Relaxed structures from a DFT study of B on Ge's site in Ge (Fd-3m)

They can include metastable forms and reference structures, such as a clean host or a free molecule. Learned potentials proposed many of the starting structures, and made any amorphous part.

A periodic cell (BGe53, charge -1), relaxed in r2SCAN:
54
Lattice="8.5147 -8.5147 0 8.5147 0 8.5147 0 -8.5147 8.5147" pbc="T T T"
Ge 7.962 -6.534 1.957
Ge 1.976 -0.557 1.958
Ge 4.966 -3.547 2.118
Ge 9.248 -10.606 3.509
Ge 6.426 -7.778 3.509
Ge 3.55 -4.964 3.554
Ge 7.806 -9.222 4.944
Ge 10.644 -6.386 4.944
Ge 4.963 -6.393 4.967
Ge 2.122 -3.551 4.967
Ge 7.812 -3.544 4.967
Ge 4.971 -0.703 4.967
Ge 9.23 -13.526 6.433
Ge 6.39 -10.639 6.379
Ge 12.067 -10.646 6.389
Ge 3.5 -7.798 6.433
Ge 9.225 -7.804 6.381
Ge 6.383 -4.962 6.388
Ge 7.801 -12.065 7.793
Ge 4.962 -9.228 7.792
Ge 10.645 -9.223 7.797
Ge 7.806 -6.385 7.797
Ge 13.488 -6.38 7.792
Ge 4.967 -3.547 7.813
Ge 10.65 -3.544 7.792
Ge 1.948 -6.563 7.967
Ge 7.984 -0.533 7.96
Ge 6.428 -13.519 9.232
Ge 12.017 -13.525 9.206
Ge 3.508 -10.603 9.231
Ge 9.225 -10.645 9.224
Ge 14.948 -10.598 9.204
Ge 6.382 -7.804 9.225
Ge 12.069 -7.803 9.225
Ge 9.226 -4.961 9.225
B 9.222 -16.323 9.263
Ge 10.645 -12.069 10.636
Ge 7.805 -9.224 10.637
Ge 13.495 -9.223 10.637
Ge 4.956 -6.385 10.637
Ge 10.645 -6.385 10.637
Ge 7.805 -3.538 10.637
Ge 12.026 -16.341 12.024
Ge 9.205 -13.516 12.023
Ge 14.902 -13.481 12.054
Ge 6.385 -10.645 12.068
Ge 12.065 -10.64 12.054
Ge 9.225 -7.804 12.067
Ge 13.483 -12.061 13.467
Ge 10.649 -9.228 13.476
Ge 7.801 -6.38 13.477
Ge 14.948 -16.324 14.946
Ge 12.063 -13.483 14.892
Ge 9.223 -10.597 14.947

A periodic cell (BGe127, charge -1), relaxed in r2SCAN:
128
Lattice="11.353 -11.353 0 11.353 0 11.353 0 -11.353 11.353" pbc="T T T"
Ge 10.815 -9.396 1.96
Ge 1.957 -0.538 1.958
Ge 7.827 -6.408 2.125
Ge 4.946 -3.526 2.124
Ge 12.079 -13.427 3.491
Ge 9.278 -10.626 3.492
Ge 6.39 -7.808 3.546
Ge 3.544 -4.961 3.546
Ge 7.829 -9.234 4.944
Ge 13.484 -9.223 4.95
Ge 10.652 -6.41 4.945
Ge 2.119 -3.524 4.944
Ge 4.944 -0.701 4.944
Ge 10.643 -12.064 4.951
Ge 4.967 -6.386 4.964
Ge 7.806 -3.548 4.965
Ge 12.067 -16.32 6.385
Ge 9.228 -13.478 6.378
Ge 14.899 -13.48 6.38
Ge 6.385 -10.638 6.386
Ge 12.063 -10.642 6.371
Ge 3.546 -7.807 6.385
Ge 9.225 -7.806 6.38
Ge 6.385 -4.966 6.385
Ge 10.64 -14.904 7.802
Ge 7.803 -12.067 7.802
Ge 13.479 -12.06 7.8
Ge 4.946 -9.227 7.827
Ge 10.647 -9.227 7.801
Ge 16.323 -9.221 7.802
Ge 2.126 -6.408 7.826
Ge 7.807 -6.387 7.805
Ge 13.486 -6.384 7.802
Ge 4.966 -3.547 7.806
Ge 10.647 -3.527 7.827
Ge 7.827 -0.707 7.826
Ge 9.229 -16.327 9.226
Ge 14.9 -16.322 9.226
Ge 6.379 -13.477 9.226
Ge 12.062 -13.483 9.219
Ge 17.742 -13.481 9.226
Ge 9.222 -10.643 9.219
Ge 14.903 -10.642 9.219
Ge 6.383 -7.805 9.225
Ge 12.063 -7.802 9.22
Ge 9.224 -4.964 9.226
Ge 12.085 -19.21 9.276
Ge 3.495 -10.622 9.276
Ge 10.643 -17.76 10.642
Ge 7.803 -14.904 10.637
Ge 13.478 -14.903 10.647
Ge 4.948 -12.065 10.641
Ge 10.643 -12.064 10.641
Ge 16.323 -12.059 10.646
Ge 7.803 -9.229 10.647
Ge 13.483 -9.224 10.641
Ge 19.18 -9.224 10.642
Ge 4.945 -6.409 10.649
Ge 10.648 -6.383 10.646
Ge 16.323 -6.384 10.637
Ge 13.483 -3.527 10.642
Ge 7.828 -3.525 10.651
Ge 1.962 -9.393 10.813
Ge 10.813 -0.542 10.814
Ge 14.848 -19.211 12.043
Ge 20.63 -13.427 12.044
B 12.061 -21.995 12.067
Ge 9.278 -19.212 12.084
Ge 6.386 -16.319 12.065
Ge 12.061 -16.333 12.06
Ge 17.739 -16.32 12.056
Ge 9.221 -13.483 12.059
Ge 14.904 -13.484 12.061
Ge 3.493 -13.426 12.083
Ge 6.372 -10.644 12.06
Ge 12.062 -10.643 12.062
Ge 17.752 -10.641 12.06
Ge 9.221 -7.801 12.061
Ge 14.903 -7.802 12.059
Ge 12.064 -4.953 12.06
Ge 13.483 -17.756 13.482
Ge 10.647 -14.903 13.477
Ge 16.324 -14.904 13.485
Ge 7.803 -12.06 13.477
Ge 13.484 -12.065 13.482
Ge 19.174 -12.063 13.481
Ge 4.951 -9.224 13.482
Ge 10.642 -9.223 13.483
Ge 16.323 -9.227 13.478
Ge 7.803 -6.383 13.485
Ge 13.48 -6.384 13.478
Ge 10.644 -3.532 13.481
Ge 14.846 -22.013 14.844
Ge 12.045 -19.211 14.844
Ge 17.732 -19.161 14.895
Ge 9.227 -16.323 14.9
Ge 14.897 -16.326 14.895
Ge 20.581 -16.313 14.895
Ge 6.382 -13.478 14.9
Ge 12.064 -13.485 14.902
Ge 17.745 -13.477 14.895
Ge 9.22 -10.641 14.902
Ge 14.904 -10.645 14.902
Ge 12.061 -7.801 14.902
Ge 16.321 -17.738 16.32
Ge 13.488 -14.905 16.323
Ge 19.158 -14.902 16.319
Ge 10.648 -12.058 16.32
Ge 16.324 -12.068 16.323
Ge 7.802 -9.219 16.323
Ge 13.478 -9.229 16.321
Ge 10.638 -6.383 16.323
Ge 17.74 -22.001 17.738
Ge 14.898 -19.161 17.731
Ge 20.582 -19.163 17.745
Ge 12.058 -16.319 17.738
Ge 17.739 -16.319 17.738
Ge 9.226 -13.479 17.739
Ge 14.896 -13.476 17.744
Ge 12.062 -10.643 17.752
Ge 19.159 -17.74 19.157
Ge 16.32 -14.901 19.158
Ge 13.484 -12.064 19.177
Ge 10.644 -9.224 19.178
Ge 20.631 -22.018 20.628
Ge 17.747 -19.163 20.58
Ge 14.895 -16.312 20.58
Ge 12.041 -13.427 20.628

A periodic cell (BGe53, charge -1), relaxed in HSE06:
54
Lattice="8.5147 -8.5147 0 8.5147 0 8.5147 0 -8.5147 8.5147" pbc="T T T"
Ge 7.96 -6.534 1.957
Ge 1.977 -0.558 1.956
Ge 4.968 -3.548 2.117
Ge 9.258 -10.605 3.509
Ge 6.426 -7.769 3.509
Ge 3.551 -4.964 3.558
Ge 7.804 -9.224 4.934
Ge 10.647 -6.384 4.936
Ge 4.962 -6.395 4.969
Ge 2.118 -3.553 4.97
Ge 7.816 -3.543 4.968
Ge 4.97 -0.699 4.968
Ge 9.238 -13.532 6.438
Ge 6.391 -10.636 6.378
Ge 12.068 -10.648 6.388
Ge 3.497 -7.788 6.436
Ge 9.225 -7.804 6.374
Ge 6.381 -4.961 6.388
Ge 7.8 -12.07 7.787
Ge 4.954 -9.229 7.787
Ge 10.644 -9.222 7.798
Ge 7.805 -6.386 7.798
Ge 13.496 -6.38 7.787
Ge 4.966 -3.548 7.815
Ge 10.649 -3.536 7.788
Ge 1.946 -6.566 7.971
Ge 7.986 -0.531 7.966
Ge 6.429 -13.52 9.236
Ge 12.014 -13.529 9.195
Ge 9.226 -10.653 9.226
Ge 3.507 -10.603 9.237
Ge 14.949 -10.596 9.192
Ge 6.373 -7.803 9.225
Ge 12.077 -7.804 9.226
Ge 9.225 -4.955 9.226
B 9.221 -16.322 9.267
Ge 10.65 -12.08 10.637
Ge 7.805 -9.222 10.636
Ge 13.506 -9.226 10.637
Ge 4.947 -6.38 10.638
Ge 10.644 -6.386 10.636
Ge 7.803 -3.525 10.636
Ge 12.024 -16.349 12.022
Ge 9.198 -13.518 12.023
Ge 14.904 -13.481 12.049
Ge 12.064 -10.639 12.049
Ge 6.384 -10.644 12.072
Ge 9.225 -7.804 12.077
Ge 13.483 -12.061 13.464
Ge 10.654 -9.231 13.483
Ge 7.797 -6.376 13.483
Ge 14.954 -16.334 14.949
Ge 12.061 -13.484 14.895
Ge 9.212 -10.591 14.95

A periodic cell (BGe53, net moment 1 μB), relaxed in HSE06:
54
Lattice="8.5147 -8.5147 0 8.5147 0 8.5147 0 -8.5147 8.5147" pbc="T T T"
Ge 7.965 -6.537 1.957
Ge 1.973 -0.554 1.957
Ge 4.967 -3.547 2.126
Ge 9.259 -10.603 3.5
Ge 6.428 -7.766 3.5
Ge 3.551 -4.964 3.553
Ge 7.807 -9.221 4.943
Ge 10.644 -6.386 4.945
Ge 4.962 -6.397 4.979
Ge 2.116 -3.553 4.979
Ge 7.817 -3.543 4.978
Ge 4.971 -0.698 4.978
Ge 9.235 -13.533 6.432
Ge 6.391 -10.637 6.366
Ge 12.068 -10.648 6.383
Ge 3.495 -7.791 6.43
Ge 9.225 -7.804 6.372
Ge 6.381 -4.961 6.383
Ge 7.798 -12.068 7.797
Ge 4.957 -9.231 7.797
Ge 10.645 -9.223 7.805
Ge 7.805 -6.386 7.805
Ge 13.493 -6.378 7.796
Ge 4.966 -3.549 7.827
Ge 10.651 -3.54 7.797
Ge 1.938 -6.574 7.982
Ge 7.993 -0.525 7.975
Ge 6.428 -13.518 9.232
Ge 12.01 -13.533 9.186
Ge 3.508 -10.604 9.232
Ge 9.225 -10.65 9.217
Ge 14.953 -10.592 9.182
Ge 6.376 -7.805 9.217
Ge 12.075 -7.802 9.217
Ge 9.226 -4.958 9.217
B 9.22 -16.324 9.267
Ge 10.646 -12.079 10.643
Ge 7.804 -9.223 10.645
Ge 13.506 -9.222 10.642
Ge 4.947 -6.384 10.643
Ge 10.646 -6.385 10.645
Ge 7.806 -3.527 10.642
Ge 12.023 -16.352 12.015
Ge 9.195 -13.519 12.015
Ge 14.903 -13.48 12.038
Ge 12.065 -10.639 12.037
Ge 6.385 -10.644 12.067
Ge 9.226 -7.804 12.066
Ge 13.484 -12.06 13.468
Ge 10.653 -9.231 13.487
Ge 7.797 -6.377 13.487
Ge 14.954 -16.332 14.943
Ge 12.063 -13.482 14.882
Ge 9.215 -10.591 14.945

A periodic cell (BGe53, charge -1), relaxed in DD-RSH-CAM:
54
Lattice="8.5147 -8.5147 0 8.5147 0 8.5147 0 -8.5147 8.5147" pbc="T T T"
Ge 7.962 -6.535 1.955
Ge 1.976 -0.557 1.954
Ge 4.967 -3.548 2.117
Ge 9.261 -10.604 3.508
Ge 6.426 -7.765 3.508
Ge 3.551 -4.964 3.558
Ge 7.805 -9.224 4.932
Ge 10.647 -6.384 4.934
Ge 4.962 -6.396 4.97
Ge 2.117 -3.553 4.97
Ge 7.816 -3.543 4.969
Ge 4.971 -0.698 4.969
Ge 9.24 -13.534 6.439
Ge 6.391 -10.635 6.378
Ge 12.068 -10.649 6.388
Ge 3.495 -7.786 6.438
Ge 9.225 -7.804 6.373
Ge 6.381 -4.96 6.388
Ge 7.8 -12.071 7.786
Ge 4.953 -9.229 7.787
Ge 10.644 -9.222 7.798
Ge 7.805 -6.386 7.797
Ge 13.497 -6.38 7.787
Ge 4.966 -3.548 7.817
Ge 10.649 -3.536 7.787
Ge 1.943 -6.569 7.972
Ge 7.988 -0.529 7.967
Ge 6.429 -13.52 9.239
Ge 12.012 -13.531 9.191
Ge 9.226 -10.654 9.226
Ge 3.507 -10.603 9.24
Ge 14.951 -10.594 9.188
Ge 6.372 -7.803 9.226
Ge 12.078 -7.805 9.226
Ge 9.224 -4.954 9.226
B 9.221 -16.323 9.269
Ge 10.65 -12.082 10.637
Ge 7.805 -9.222 10.636
Ge 13.509 -9.226 10.637
Ge 4.944 -6.38 10.637
Ge 10.644 -6.386 10.636
Ge 7.803 -3.523 10.636
Ge 12.024 -16.353 12.022
Ge 9.194 -13.518 12.022
Ge 14.904 -13.481 12.048
Ge 12.064 -10.638 12.048
Ge 6.384 -10.644 12.073
Ge 9.225 -7.804 12.078
Ge 13.483 -12.061 13.464
Ge 10.654 -9.232 13.484
Ge 7.797 -6.376 13.484
Ge 12.061 -13.485 14.894
Ge 14.955 -16.337 14.95
Ge 9.209 -10.59 14.951

A periodic cell (BGe53, net moment 1 μB), relaxed in DD-RSH-CAM:
54
Lattice="8.5147 -8.5147 0 8.5147 0 8.5147 0 -8.5147 8.5147" pbc="T T T"
Ge 7.965 -6.537 1.957
Ge 1.973 -0.554 1.957
Ge 4.967 -3.547 2.126
Ge 9.259 -10.603 3.5
Ge 6.428 -7.766 3.5
Ge 3.551 -4.964 3.553
Ge 7.807 -9.221 4.943
Ge 10.644 -6.386 4.945
Ge 4.962 -6.397 4.979
Ge 2.116 -3.553 4.979
Ge 7.817 -3.543 4.978
Ge 4.971 -0.698 4.978
Ge 9.235 -13.533 6.432
Ge 6.391 -10.637 6.366
Ge 12.068 -10.648 6.383
Ge 3.495 -7.791 6.43
Ge 9.225 -7.804 6.372
Ge 6.381 -4.961 6.383
Ge 7.798 -12.068 7.797
Ge 4.957 -9.231 7.797
Ge 10.645 -9.223 7.805
Ge 7.805 -6.386 7.805
Ge 13.493 -6.378 7.796
Ge 4.966 -3.549 7.827
Ge 10.651 -3.54 7.797
Ge 1.938 -6.574 7.982
Ge 7.993 -0.525 7.975
Ge 6.428 -13.518 9.232
Ge 12.01 -13.533 9.186
Ge 3.508 -10.604 9.232
Ge 9.225 -10.65 9.217
Ge 14.953 -10.592 9.182
Ge 6.376 -7.805 9.217
Ge 12.075 -7.802 9.217
Ge 9.226 -4.958 9.217
B 9.22 -16.324 9.267
Ge 10.646 -12.079 10.643
Ge 7.804 -9.223 10.645
Ge 13.506 -9.222 10.642
Ge 4.947 -6.384 10.643
Ge 10.646 -6.385 10.645
Ge 7.806 -3.527 10.642
Ge 12.023 -16.352 12.015
Ge 9.195 -13.519 12.015
Ge 14.903 -13.48 12.038
Ge 12.065 -10.639 12.037
Ge 6.385 -10.644 12.067
Ge 9.226 -7.804 12.066
Ge 13.484 -12.06 13.468
Ge 10.653 -9.231 13.487
Ge 7.797 -6.377 13.487
Ge 14.954 -16.332 14.943
Ge 12.063 -13.482 14.882
Ge 9.215 -10.591 14.945
